Relaxed structures: LiC2HO2

In LiC2HO2, one O atom in 16 (site 2 of 2) was replaced by N, S or As. All runs used one cell of 48 atoms, in which the atoms and the lattice relaxed.

LiC2HO2 (P-1), relaxed in r2SCAN:
{"group": "P-1", "cell": {"a": 3.329, "b": 4.93, "c": 7.443, "alpha": 77.01, "beta": 86.65, "gamma": 78.78}, "sites": [["C", "2i", 0.3006, 0.0616, 0.7527], ["C", "2i", 0.4186, 0.1059, 0.9321], ["H", "2i", 0.3598, 0.3229, 0.9491], ["Li", "2i", 0.05, 0.3224, 0.3777], ["O", "2i", 0.0973, 0.2723, 0.6456], ["O", "2i", 0.3973, 0.8178, 0.7167]]}

LiC2HO2 (P-1), relaxed in r2SCAN+D3(BJ):
{"group": "P-1", "cell": {"a": 3.296, "b": 4.884, "c": 7.419, "alpha": 76.48, "beta": 85.95, "gamma": 79.45}, "sites": [["C", "2i", 0.2998, 0.0596, 0.7534], ["C", "2i", 0.4161, 0.1062, 0.9322], ["H", "2i", 0.3533, 0.3248, 0.9489], ["Li", "2i", 0.0503, 0.3244, 0.3774], ["O", "2i", 0.0956, 0.2699, 0.6453], ["O", "2i", 0.3978, 0.8137, 0.7187]]}
